Relaxed structures: ZnCdTe2

Hydrostatic pressure was applied to ZnCdTe2. The atoms and the lattice relaxed at each pressure.

ZnCdTe2 (P-4m2), relaxed in PBE+D2 (ABINIT):
{"group": "P-4m2", "cell": {"a": 4.428, "c": 6.356}, "sites": [["Cd", "1d", 0, 0, 0.5], ["Te", "2g", 0, 0.5, 0.7709], ["Zn", "1b", 0.5, 0.5, 0]]}

ZnCdTe2 (P-4m2), relaxed in PBEsol (SIESTA):
{"group": "P-4m2", "cell": {"a": 4.466, "c": 6.369}, "sites": [["Cd", "1d", 0, 0, 0.5], ["Te", "2g", 0, 0.5, 0.7681], ["Zn", "1b", 0.5, 0.5, 0]]}

ZnCdTe2 (P-4m2), at 1.5 GPa, relaxed in r2SCAN (VASP):
{"group": "P-4m2", "cell": {"a": 4.412, "c": 6.328}, "sites": [["Cd", "1d", 0, 0, 0.5], ["Te", "2g", 0, 0.5, 0.7707], ["Zn", "1b", 0.5, 0.5, 0]]}

ZnCdTe2 (P-4m2), at 1.5 GPa, relaxed in LDA (GPAW):
{"group": "P-4m2", "cell": {"a": 4.316, "c": 6.168}, "sites": [["Cd", "1d", 0, 0, 0.5], ["Te", "2g", 0, 0.5, 0.7701], ["Zn", "1b", 0.5, 0.5, 0]]}

ZnCdTe2 (P-4m2), at 1.5 GPa, relaxed in PBEsol (SIESTA):
{"group": "P-4m2", "cell": {"a": 4.413, "c": 6.312}, "sites": [["Cd", "1d", 0, 0, 0.5], ["Te", "2g", 0, 0.5, 0.7685], ["Zn", "1b", 0.5, 0.5, 0]]}

ZnCdTe2 (P-4m2), at 3 GPa, relaxed in r2SCAN (VASP):
{"group": "P-4m2", "cell": {"a": 4.37, "c": 6.276}, "sites": [["Cd", "1d", 0, 0, 0.5], ["Te", "2g", 0, 0.5, 0.7709], ["Zn", "1b", 0.5, 0.5, 0]]}

ZnCdTe2 (P-4m2), at 3 GPa, relaxed in LDA (GPAW):
{"group": "P-4m2", "cell": {"a": 4.279, "c": 6.122}, "sites": [["Cd", "1d", 0, 0, 0.5], ["Te", "2g", 0, 0.5, 0.7703], ["Zn", "1b", 0.5, 0.5, 0]]}

ZnCdTe2 (P-4m2), at 3 GPa, relaxed in PBEsol (SIESTA):
{"group": "P-4m2", "cell": {"a": 4.369, "c": 6.26}, "sites": [["Cd", "1d", 0, 0, 0.5], ["Te", "2g", 0, 0.5, 0.7687], ["Zn", "1b", 0.5, 0.5, 0]]}

ZnCdTe2 (P-4m2), at 4.5 GPa, relaxed in r2SCAN (VASP):
{"group": "P-4m2", "cell": {"a": 4.332, "c": 6.234}, "sites": [["Cd", "1d", 0, 0, 0.5], ["Te", "2g", 0, 0.5, 0.7711], ["Zn", "1b", 0.5, 0.5, 0]]}

ZnCdTe2 (P-4m2), at 4.5 GPa, relaxed in LDA (GPAW):
{"group": "P-4m2", "cell": {"a": 4.246, "c": 6.082}, "sites": [["Cd", "1d", 0, 0, 0.5], ["Te", "2g", 0, 0.5, 0.7705], ["Zn", "1b", 0.5, 0.5, 0]]}

ZnCdTe2 (P-4m2), at 4.5 GPa, relaxed in PBE+D2 (ABINIT):
{"group": "P-4m2", "cell": {"a": 4.295, "c": 6.209}, "sites": [["Cd", "1d", 0, 0, 0.5], ["Te", "2g", 0, 0.5, 0.771], ["Zn", "1b", 0.5, 0.5, 0]]}

ZnCdTe2 (P-4m2), at 4.5 GPa, relaxed in PBEsol (SIESTA):
{"group": "P-4m2", "cell": {"a": 4.329, "c": 6.227}, "sites": [["Cd", "1d", 0, 0, 0.5], ["Te", "2g", 0, 0.5, 0.769], ["Zn", "1b", 0.5, 0.5, 0]]}
